Relaxed structures: SnGe2Se2Te

In SnGe2Se2Te, one Ge atom in 12 (site 2 of 4) was replaced by Ga, Sb or Bi. All runs used one cell of 36 atoms, in which the atoms and the lattice relaxed.

SnGe2Se2Te (P3m1), relaxed in r2SCAN (our DFT code):
{"group": "P3m1", "cell": {"a": 4.106, "c": 21.894}, "sites": [["Ge", "1a", 0, 0, 0.4891], ["Ge", "1a", 0, 0, 0.99], ["Ge", "1c", "2/3", "1/3", 0.3193], ["Ge", "1c", "2/3", "1/3", 0.837], ["Se", "1a", 0, 0, 0.2619], ["Se", "1b", "1/3", "2/3", 0.9325], ["Se", "1c", "2/3", "1/3", 0.0864], ["Se", "1c", "2/3", "1/3", 0.5858], ["Sn", "1b", "1/3", "2/3", 0.1549], ["Sn", "1b", "1/3", "2/3", 0.6538], ["Te", "1a", 0, 0, 0.7685], ["Te", "1b", "1/3", "2/3", 0.4206]]}

SnGe2Se2Te (P3m1), relaxed in PBEsol (our DFT code):
{"group": "P3m1", "cell": {"a": 4.092, "c": 20.46}, "sites": [["Ge", "1a", 0, 0, 0.0057], ["Ge", "1a", 0, 0, 0.5055], ["Ge", "1c", "2/3", "1/3", 0.1568], ["Ge", "1c", "2/3", "1/3", 0.6779], ["Se", "1a", 0, 0, 0.7436], ["Se", "1b", "1/3", "2/3", 0.0713], ["Se", "1c", "2/3", "1/3", 0.4197], ["Se", "1c", "2/3", "1/3", 0.9192], ["Sn", "1b", "1/3", "2/3", 0.3422], ["Sn", "1b", "1/3", "2/3", 0.8412], ["Te", "1a", 0, 0, 0.234], ["Te", "1b", "1/3", "2/3", 0.5829]]}

SnGe2Se2Te (P3m1), relaxed in LDA (CP2K):
{"group": "P3m1", "cell": {"a": 4.062, "c": 20.459}, "sites": [["Ge", "1a", 0, 0, 0.494], ["Ge", "1a", 0, 0, 0.9938], ["Ge", "1c", "2/3", "1/3", 0.3205], ["Ge", "1c", "2/3", "1/3", 0.8424], ["Se", "1a", 0, 0, 0.2565], ["Se", "1b", "1/3", "2/3", 0.9297], ["Se", "1c", "2/3", "1/3", 0.0821], ["Se", "1c", "2/3", "1/3", 0.5817], ["Sn", "1b", "1/3", "2/3", 0.1578], ["Sn", "1b", "1/3", "2/3", 0.6569], ["Te", "1a", 0, 0, 0.7666], ["Te", "1b", "1/3", "2/3", 0.4181]]}

Ga substituting for Ge (site 2 of 4) in SnGe2Se2Te (P3m1), 1 in 12, relaxed in r2SCAN (our DFT code):
{"group": "P31m", "cell": {"a": 7.073, "c": 22.138}, "sites": [["Ga", "1a", 0, 0, 0.1577], ["Ge", "1a", 0, 0, 0.6809], ["Ge", "2b", "1/3", "2/3", 0.167], ["Ge", "2b", "1/3", "2/3", 0.6806], ["Ge", "3c", 0, 0.6674, 0.5114], ["Ge", "3c", 0, 0.669, 0.0096], ["Se", "1a", 0, 0, 0.4138], ["Se", "1a", 0, 0, 0.9145], ["Se", "2b", "1/3", "2/3", 0.4145], ["Se", "2b", "1/3", "2/3", 0.9125], ["Se", "3c", 0, 0.3267, 0.0671], ["Se", "3c", 0, 0.6662, 0.7376], ["Sn", "3c", 0, 0.3327, 0.8451], ["Sn", "3c", 0, 0.3348, 0.346], ["Te", "3c", 0, 0.3338, 0.5795], ["Te", "3c", 0, 0.6679, 0.2318]]}

Ga substituting for Ge (site 2 of 4) in SnGe2Se2Te (P3m1), 1 in 12, relaxed in PBEsol (our DFT code) (doubtful: it relaxed to a cell whose proportions differ from the given one's by over 8%):
{"group": "P31m", "cell": {"a": 7.101, "c": 20.117}, "sites": [["Ga", "1a", 0, 0, 0.1517], ["Ge", "1a", 0, 0, 0.6749], ["Ge", "2b", "1/3", "2/3", 0.1557], ["Ge", "2b", "1/3", "2/3", 0.6757], ["Ge", "3c", 0, 0.6632, 0.0043], ["Ge", "3c", 0, 0.6692, 0.502], ["Se", "1a", 0, 0, 0.4234], ["Se", "1a", 0, 0, 0.9207], ["Se", "2b", "1/3", "2/3", 0.4223], ["Se", "2b", "1/3", "2/3", 0.9216], ["Se", "3c", 0, 0.3354, 0.0736], ["Se", "3c", 0, 0.6668, 0.7464], ["Sn", "3c", 0, 0.3312, 0.8396], ["Sn", "3c", 0, 0.3352, 0.3384], ["Te", "3c", 0, 0.3343, 0.5849], ["Te", "3c", 0, 0.6646, 0.237]]}

Ga substituting for Ge (site 2 of 4) in SnGe2Se2Te (P3m1), 1 in 12, relaxed in LDA (CP2K):
{"group": "P31m", "cell": {"a": 7.027, "c": 20.387}, "sites": [["Ga", "1a", 0, 0, 0.1539], ["Ge", "1a", 0, 0, 0.6786], ["Ge", "2b", "1/3", "2/3", 0.1593], ["Ge", "2b", "1/3", "2/3", 0.6787], ["Ge", "3c", 0, 0.6656, 0.0056], ["Ge", "3c", 0, 0.6681, 0.5051], ["Se", "1a", 0, 0, 0.4194], ["Se", "1a", 0, 0, 0.9187], ["Se", "2b", "1/3", "2/3", 0.4197], ["Se", "2b", "1/3", "2/3", 0.9178], ["Se", "3c", 0, 0.3299, 0.0708], ["Se", "3c", 0, 0.6665, 0.7441], ["Sn", "3c", 0, 0.3325, 0.8417], ["Sn", "3c", 0, 0.3354, 0.342], ["Te", "3c", 0, 0.3341, 0.5826], ["Te", "3c", 0, 0.6677, 0.2343]]}

Sb substituting for Ge (site 2 of 4) in SnGe2Se2Te (P3m1), 1 in 12, relaxed in r2SCAN (our DFT code):
{"group": "P31m", "cell": {"a": 7.075, "c": 22.319}, "sites": [["Ge", "1a", 0, 0, 0.6819], ["Ge", "2b", "1/3", "2/3", 0.1594], ["Ge", "2b", "1/3", "2/3", 0.6826], ["Ge", "3c", 0, 0.6677, 0.5145], ["Ge", "3c", 0, 0.6715, 0.0044], ["Sb", "1a", 0, 0, 0.1557], ["Se", "1a", 0, 0, 0.4188], ["Se", "1a", 0, 0, 0.9142], ["Se", "2b", "1/3", "2/3", 0.4172], ["Se", "2b", "1/3", "2/3", 0.9129], ["Se", "3c", 0, 0.332, 0.0631], ["Se", "3c", 0, 0.6663, 0.7398], ["Sn", "3c", 0, 0.3323, 0.3501], ["Sn", "3c", 0, 0.3336, 0.8441], ["Te", "3c", 0, 0.3331, 0.5824], ["Te", "3c", 0, 0.6574, 0.23]]}

Sb substituting for Ge (site 2 of 4) in SnGe2Se2Te (P3m1), 1 in 12, relaxed in PBEsol (our DFT code):
{"group": "P31m", "cell": {"a": 7.051, "c": 20.867}, "sites": [["Ge", "1a", 0, 0, 0.6774], ["Ge", "2b", "1/3", "2/3", 0.1547], ["Ge", "2b", "1/3", "2/3", 0.678], ["Ge", "3c", 0, 0.6668, 0.5076], ["Ge", "3c", 0, 0.6689, 0.0011], ["Sb", "1a", 0, 0, 0.1551], ["Se", "1a", 0, 0, 0.4236], ["Se", "1a", 0, 0, 0.9186], ["Se", "2b", "1/3", "2/3", 0.4217], ["Se", "2b", "1/3", "2/3", 0.9192], ["Se", "3c", 0, 0.3372, 0.0687], ["Se", "3c", 0, 0.6667, 0.744], ["Sn", "3c", 0, 0.3308, 0.3453], ["Sn", "3c", 0, 0.3342, 0.8395], ["Te", "3c", 0, 0.3329, 0.5844], ["Te", "3c", 0, 0.6561, 0.2354]]}

Sb substituting for Ge (site 2 of 4) in SnGe2Se2Te (P3m1), 1 in 12, relaxed in LDA (CP2K):
{"group": "P31m", "cell": {"a": 7.004, "c": 20.851}, "sites": [["Ge", "1a", 0, 0, 0.679], ["Ge", "2b", "1/3", "2/3", 0.1553], ["Ge", "2b", "1/3", "2/3", 0.6798], ["Ge", "3c", 0, 0.6671, 0.5084], ["Ge", "3c", 0, 0.6693, 0.0015], ["Sb", "1a", 0, 0, 0.1554], ["Se", "1a", 0, 0, 0.4228], ["Se", "1a", 0, 0, 0.9172], ["Se", "2b", "1/3", "2/3", 0.4206], ["Se", "2b", "1/3", "2/3", 0.9176], ["Se", "3c", 0, 0.3375, 0.0672], ["Se", "3c", 0, 0.6666, 0.7439], ["Sn", "3c", 0, 0.331, 0.3465], ["Sn", "3c", 0, 0.3341, 0.8405], ["Te", "3c", 0, 0.3328, 0.5836], ["Te", "3c", 0, 0.655, 0.2346]]}

Bi substituting for Ge (site 2 of 4) in SnGe2Se2Te (P3m1), 1 in 12, relaxed in r2SCAN (our DFT code):
{"group": "P31m", "cell": {"a": 7.09, "c": 22.358}, "sites": [["Bi", "1a", 0, 0, 0.1533], ["Ge", "1a", 0, 0, 0.6815], ["Ge", "2b", "1/3", "2/3", 0.1634], ["Ge", "2b", "1/3", "2/3", 0.6822], ["Ge", "3c", 0, 0.668, 0.515], ["Ge", "3c", 0, 0.6773, 0.0021], ["Se", "1a", 0, 0, 0.4212], ["Se", "1a", 0, 0, 0.9137], ["Se", "2b", "1/3", "2/3", 0.4183], ["Se", "2b", "1/3", "2/3", 0.9104], ["Se", "3c", 0, 0.3288, 0.0608], ["Se", "3c", 0, 0.6654, 0.7392], ["Sn", "3c", 0, 0.3309, 0.3519], ["Sn", "3c", 0, 0.3346, 0.8425], ["Te", "3c", 0, 0.3328, 0.5828], ["Te", "3c", 0, 0.6528, 0.2329]]}

Bi substituting for Ge (site 2 of 4) in SnGe2Se2Te (P3m1), 1 in 12, relaxed in PBEsol (our DFT code):
{"group": "P31m", "cell": {"a": 7.062, "c": 20.916}, "sites": [["Bi", "1a", 0, 0, 0.1541], ["Ge", "1a", 0, 0, 0.6773], ["Ge", "2b", "1/3", "2/3", 0.1559], ["Ge", "2b", "1/3", "2/3", 0.6777], ["Ge", "3c", 0, 0.6667, 0.5081], ["Ge", "3c", 0, 0.6708, 0.9996], ["Se", "1a", 0, 0, 0.4257], ["Se", "1a", 0, 0, 0.9177], ["Se", "2b", "1/3", "2/3", 0.4225], ["Se", "2b", "1/3", "2/3", 0.9181], ["Se", "3c", 0, 0.3394, 0.0671], ["Se", "3c", 0, 0.6666, 0.7437], ["Sn", "3c", 0, 0.3289, 0.3466], ["Sn", "3c", 0, 0.3347, 0.8386], ["Te", "3c", 0, 0.3328, 0.5848], ["Te", "3c", 0, 0.6501, 0.2371]]}

Bi substituting for Ge (site 2 of 4) in SnGe2Se2Te (P3m1), 1 in 12, relaxed in LDA (CP2K):
{"group": "P31m", "cell": {"a": 7.015, "c": 20.894}, "sites": [["Bi", "1a", 0, 0, 0.1548], ["Ge", "1a", 0, 0, 0.679], ["Ge", "2b", "1/3", "2/3", 0.1566], ["Ge", "2b", "1/3", "2/3", 0.6796], ["Ge", "3c", 0, 0.6669, 0.5089], ["Ge", "3c", 0, 0.6709, 0.0002], ["Se", "1a", 0, 0, 0.4242], ["Se", "1a", 0, 0, 0.9163], ["Se", "2b", "1/3", "2/3", 0.4212], ["Se", "2b", "1/3", "2/3", 0.9165], ["Se", "3c", 0, 0.3392, 0.0656], ["Se", "3c", 0, 0.6666, 0.7437], ["Sn", "3c", 0, 0.3295, 0.3476], ["Sn", "3c", 0, 0.3346, 0.8398], ["Te", "3c", 0, 0.3328, 0.584], ["Te", "3c", 0, 0.6495, 0.2362]]}
